Relaxed structures: CoPdNi14

One point defect at a time was put into CoPdNi14: Ni vacancy (site 3 of 7); Ni vacancy (site 4 of 7); Ni vacancy (site 5 of 7). The perfect cell has 48 atoms. Its lattice was held, and the atoms relaxed.

CoPdNi14 (Amm2), spin-polarized, relaxed in r2SCAN:
{"group": "Amm2", "cell": {"a": 8.129, "b": 4.983, "c": 8.606}, "sites": [["Co", "2a", 0, 0, 0.9993], ["Ni", "2b", 0.5, 0, 0.3345], ["Ni", "2b", 0.5, 0, 0.8348], ["Ni", "4c", 0.2489, 0, 0.1671], ["Ni", "4c", 0.256, 0, 0.67], ["Ni", "4d", 0, 0.2491, 0.7511], ["Ni", "4e", 0.5, 0.2489, 0.085], ["Ni", "8f", 0.2545, 0.2456, 0.917], ["Pd", "2a", 0, 0, 0.5009]]}

CoPdNi14 (Amm2), spin-polarized, relaxed in PBEsol:
{"group": "Amm2", "cell": {"a": 8.078, "b": 4.951, "c": 8.562}, "sites": [["Co", "2a", 0, 0, 0], ["Ni", "2b", 0.5, 0, 0.3339], ["Ni", "2b", 0.5, 0, 0.8346], ["Ni", "4c", 0.2486, 0, 0.1672], ["Ni", "4c", 0.256, 0, 0.6698], ["Ni", "4d", 0, 0.2491, 0.7516], ["Ni", "4e", 0.5, 0.249, 0.0847], ["Ni", "8f", 0.2544, 0.246, 0.9169], ["Pd", "2a", 0, 0, 0.5012]]}

A neutral Ni vacancy (site 3 of 7) in CoPdNi14 (Amm2), 48-atom cell, spin-polarized, relaxed in r2SCAN:
47
Lattice="8.1295 0 0 0 0 8.6058 0 -7.4738 -4.3029" pbc="T T T"
Ni 4.071 -6.239 -3.569
Ni 2.08 -5.022 -2.839
Ni 6.048 -4.985 -2.841
Ni 8.121 -6.226 -2.148
Ni 8.118 -3.745 -2.141
Ni 4.043 -4.989 -1.426
Ni 4.063 -2.489 -1.42
Ni 2.076 -6.219 -0.727
Ni 6.056 -6.214 -0.714
Ni 2.072 -3.761 -0.721
Ni 6.06 -3.76 -0.712
Ni 2.079 -1.213 -0.693
Co 8.128 -4.987 -0.009
Pd 0.023 -2.491 0.009
Co 0.052 0 0.023
Ni 4.071 -6.228 0.73
Ni 4.072 -3.737 0.73
Ni 4.071 -1.235 0.734
Ni 2.023 -4.979 1.436
Ni 6.103 -4.982 1.437
Ni 6.095 0 1.435
Ni 2.08 -2.452 1.463
Ni 6.048 -2.488 1.462
Ni 8.115 -6.235 2.163
Ni 8.118 -3.729 2.162
Ni 8.121 -1.248 2.155
Ni 4.063 -4.985 2.883
Ni 4.043 -2.484 2.877
Ni 4.038 0 2.857
Ni 2.079 -6.261 3.61
Ni 6.062 -6.248 3.59
Ni 2.072 -3.713 3.582
Ni 6.06 -3.714 3.591
Ni 2.076 -1.254 3.576
Ni 6.056 -1.26 3.589
Pd 0.023 -4.982 4.311
Co 8.128 -2.487 4.293
Pd 0.021 0 4.303
Ni 4.072 -3.737 5.033
Ni 4.071 -1.245 5.033
Ni 2.023 -2.495 5.739
Ni 6.103 -2.492 5.74
Ni 2.078 0 5.773
Ni 6.049 0 5.766
Ni 8.115 -1.238 6.466
Ni 4.047 0 7.19
Ni 6.062 -1.226 7.893

A neutral Ni vacancy (site 3 of 7) in CoPdNi14 (Amm2), 48-atom cell, spin-polarized, relaxed in PBEsol:
47
Lattice="8.0778 0 0 0 0 8.5622 0 -7.4263 -4.2811" pbc="T T T"
Ni 4.026 -6.205 -3.551
Ni 2.068 -4.985 -2.826
Ni 6.011 -4.955 -2.83
Ni 0.021 -6.197 -2.139
Ni 0.002 -3.724 -2.127
Ni 4.031 -4.957 -1.42
Ni 4.037 -2.471 -1.418
Ni 2.057 -6.181 -0.727
Ni 6.023 -6.173 -0.716
Ni 2.055 -3.736 -0.711
Ni 6.023 -3.733 -0.713
Ni 2.055 -1.2 -0.68
Co 8.075 -4.953 -0.002
Pd 0.009 -2.472 0.01
Co 0.011 0 0.02
Ni 4.036 -6.185 0.72
Ni 4.036 -3.712 0.728
Ni 4.026 -1.221 0.73
Ni 2.008 -4.949 1.434
Ni 6.068 -4.95 1.431
Ni 6.07 0 1.431
Ni 6.011 -2.471 1.451
Ni 2.068 -2.442 1.456
Ni 0.021 -1.229 2.142
Ni 0.002 -6.193 2.155
Ni 0.002 -3.702 2.154
Ni 4.016 0 2.84
Ni 4.037 -4.955 2.863
Ni 4.031 -2.47 2.861
Ni 2.055 -6.227 3.601
Ni 6.025 -6.211 3.57
Ni 2.055 -3.69 3.57
Ni 6.023 -3.693 3.568
Ni 6.023 -1.253 3.566
Ni 2.057 -1.245 3.555
Pd 0.009 -4.954 4.291
Co 8.075 -2.473 4.279
Pd 0.008 0 4.284
Ni 4.036 -3.714 5.009
Ni 4.036 -1.241 5.001
Ni 2.008 -2.477 5.715
Ni 6.068 -2.476 5.712
Ni 2.066 0 5.74
Ni 6.009 0 5.733
Ni 0.002 -1.233 6.436
Ni 4.031 0 7.153
Ni 6.025 -1.215 7.851

A neutral Ni vacancy (site 4 of 7) in CoPdNi14 (Amm2), 48-atom cell, spin-polarized, relaxed in r2SCAN:
47
Lattice="8.1295 0 0 0 0 8.6058 0 -7.4738 -4.3029" pbc="T T T"
Ni 4.057 -6.24 -3.578
Ni 2.081 -4.979 -2.845
Ni 6.046 -4.985 -2.836
Ni 8.127 -6.227 -2.123
Ni 8.124 -3.737 -2.137
Ni 4.077 -4.981 -1.418
Ni 4.051 -2.49 -1.43
Ni 2.084 -6.212 -0.705
Ni 6.073 -6.215 -0.701
Ni 2.069 -3.753 -0.724
Ni 6.062 -3.759 -0.712
Co 0.027 -4.986 0.001
Pd 8.122 -2.486 0.016
Ni 4.04 -6.24 0.736
Ni 4.06 -3.745 0.724
Ni 4.057 -1.234 0.725
Ni 2.019 -5.021 1.431
Ni 6.098 -4.987 1.442
Ni 2.021 0 1.434
Ni 6.107 0 1.441
Ni 2.081 -2.495 1.458
Ni 6.046 -2.489 1.466
Ni 0.002 -6.234 2.172
Ni 8.124 -3.737 2.166
Ni 8.127 -1.247 2.18
Ni 4.051 -4.984 2.873
Ni 4.077 -2.492 2.885
Ni 4.063 0 2.873
Ni 2.06 -6.269 3.538
Ni 6.049 -6.253 3.587
Ni 2.069 -3.721 3.578
Ni 6.062 -3.714 3.591
Ni 2.084 -1.262 3.598
Ni 6.073 -1.259 3.602
Pd 8.122 -4.988 4.319
Co 0.027 -2.488 4.304
Pd 0.065 0 4.355
Ni 4.06 -3.728 5.027
Ni 4.04 -1.234 5.039
Ni 2.019 -2.453 5.733
Ni 6.098 -2.486 5.745
Ni 6.048 0 5.765
Ni 0.002 -1.24 6.475
Ni 4.04 0 7.157
Ni 2.06 -1.205 7.841
Ni 6.049 -1.22 7.89
Co 0.026 0 8.603

A neutral Ni vacancy (site 4 of 7) in CoPdNi14 (Amm2), 48-atom cell, spin-polarized, relaxed in PBEsol:
47
Lattice="8.0778 0 0 0 0 8.5622 0 -7.4263 -4.2811" pbc="T T T"
Ni 4.031 -6.196 -3.567
Ni 6.008 -4.954 -2.824
Ni 2.067 -4.947 -2.832
Ni 0.001 -6.189 -2.11
Ni 8.076 -3.714 -2.123
Ni 4.045 -4.956 -1.414
Ni 2.07 -6.172 -0.707
Ni 6.041 -6.179 -0.698
Ni 2.055 -3.73 -0.717
Ni 6.023 -3.734 -0.708
Co 0.013 -4.955 0.008
Pd 8.076 -2.471 0.017
Ni 4.018 -6.2 0.73
Ni 4.035 -3.725 0.724
Ni 4.031 -1.231 0.714
Ni 2.004 -4.987 1.425
Ni 6.064 -4.953 1.433
Ni 2.067 -2.479 1.449
Ni 2.007 0 1.424
Ni 6.069 0 1.433
Ni 6.008 -2.472 1.457
Ni 8.077 -6.195 2.164
Ni 8.076 -3.713 2.158
Ni 0.001 -1.237 2.171
Ni 4.027 -4.955 2.853
Ni 4.045 -2.47 2.867
Ni 4.042 0 2.859
Ni 2.045 -6.228 3.528
Ni 6.012 -6.211 3.568
Ni 2.055 -3.696 3.564
Ni 6.023 -3.692 3.573
Ni 2.07 -1.255 3.574
Ni 6.041 -1.247 3.583
Pd 8.076 -4.955 4.298
Co 0.013 -2.471 4.289
Pd 0.076 0 4.338
Ni 4.035 -3.702 5.005
Ni 4.018 -1.226 5.011
Ni 6.064 -2.474 5.714
Ni 2.004 -2.439 5.706
Ni 6.011 0 5.732
Ni 8.077 -1.231 6.445
Ni 4.027 -2.471 7.134
Ni 4.007 0 7.115
Ni 2.045 -1.199 7.809
Ni 6.012 -1.215 7.849
Co 0.008 0 8.561

A neutral Ni vacancy (site 5 of 7) in CoPdNi14 (Amm2), 48-atom cell, spin-polarized, relaxed in r2SCAN:
47
Lattice="8.1295 0 0 0 0 8.6058 0 -7.4738 -4.3029" pbc="T T T"
Ni 4.065 -6.228 -3.572
Ni 2.002 -7.457 -2.845
Ni 6.128 -7.457 -2.845
Ni 2.074 -4.993 -2.825
Ni 6.055 -4.993 -2.825
Ni 0 -3.733 -2.14
Ni 4.065 -7.472 -1.431
Ni 4.065 -4.971 -1.425
Ni 2.074 -6.203 -0.731
Ni 6.056 -6.203 -0.731
Ni 2.071 -3.764 -0.72
Ni 6.058 -3.764 -0.72
Pd 0 -7.444 -0.058
Co 0 -4.997 -0.056
Pd 0 -2.504 0.008
Co 0 -0.01 0.041
Ni 4.065 -6.218 0.728
Ni 4.065 -3.736 0.727
Ni 4.065 -1.231 0.732
Ni 2.019 -4.981 1.437
Ni 6.111 -4.981 1.437
Ni 2.072 -7.465 1.451
Ni 6.058 -7.465 1.451
Ni 2.077 -2.488 1.465
Ni 6.052 -2.488 1.465
Ni 0 -6.239 2.168
Ni 0 -3.765 2.184
Ni 0 -1.269 2.159
Ni 4.065 -7.47 2.873
Ni 4.065 -4.972 2.87
Ni 4.065 -2.492 2.883
Ni 2.069 -6.252 3.599
Ni 6.061 -6.252 3.599
Ni 2.058 -3.726 3.596
Ni 6.072 -3.726 3.596
Ni 2.063 -1.267 3.585
Ni 6.066 -1.267 3.585
Co 0 -2.501 4.302
Pd 0 -5.031 4.384
Ni 4.065 -3.734 5.035
Ni 4.065 -1.24 5.025
Ni 2.02 -2.489 5.742
Ni 6.109 -2.489 5.742
Ni 0 -1.225 6.449
Ni 4.065 -2.478 7.175
Ni 2.066 -1.218 7.888
Ni 6.063 -1.218 7.888

A neutral Ni vacancy (site 5 of 7) in CoPdNi14 (Amm2), 48-atom cell, spin-polarized, relaxed in PBEsol:
47
Lattice="8.0778 0 0 0 0 8.5622 0 -7.4263 -4.2811" pbc="T T T"
Ni 4.039 -6.196 -3.553
Ni 1.971 -7.407 -2.837
Ni 6.107 -7.407 -2.837
Ni 2.063 -4.958 -2.813
Ni 6.014 -4.958 -2.813
Ni 0 -3.731 -2.115
Ni 4.039 -4.945 -1.412
Ni 4.039 -2.472 -1.422
Ni 2.054 -6.16 -0.726
Ni 6.024 -6.16 -0.726
Ni 2.051 -3.735 -0.713
Ni 6.027 -3.735 -0.713
Pd 0 -7.381 -0.074
Co 0 -4.95 -0.019
Pd 0 -2.478 0.007
Co 0 -0.008 0.003
Ni 4.039 -6.183 0.722
Ni 4.039 -3.715 0.726
Ni 4.039 -1.224 0.73
Ni 2.056 -7.422 1.44
Ni 6.022 -7.422 1.44
Ni 2.008 -4.953 1.429
Ni 6.069 -4.953 1.429
Ni 2.066 -2.472 1.457
Ni 6.012 -2.472 1.457
Ni 0 -1.252 2.144
Ni 0 -6.193 2.153
Ni 0 -3.738 2.166
Ni 4.039 -7.423 2.858
Ni 4.039 -4.95 2.861
Ni 4.039 -2.481 2.87
Ni 4.039 -0.001 2.856
Ni 2.049 -6.21 3.577
Ni 6.029 -6.21 3.577
Ni 2.042 -3.703 3.581
Ni 6.036 -3.703 3.581
Ni 2.047 -1.253 3.565
Ni 6.031 -1.253 3.565
Co 0 -2.476 4.28
Pd 0 -5.002 4.371
Ni 4.039 -3.713 5.01
Ni 4.039 -1.24 5.005
Ni 2.004 -2.478 5.712
Ni 6.074 -2.478 5.712
Ni 0 -1.219 6.417
Ni 2.055 -1.213 7.852
Ni 6.022 -1.213 7.852
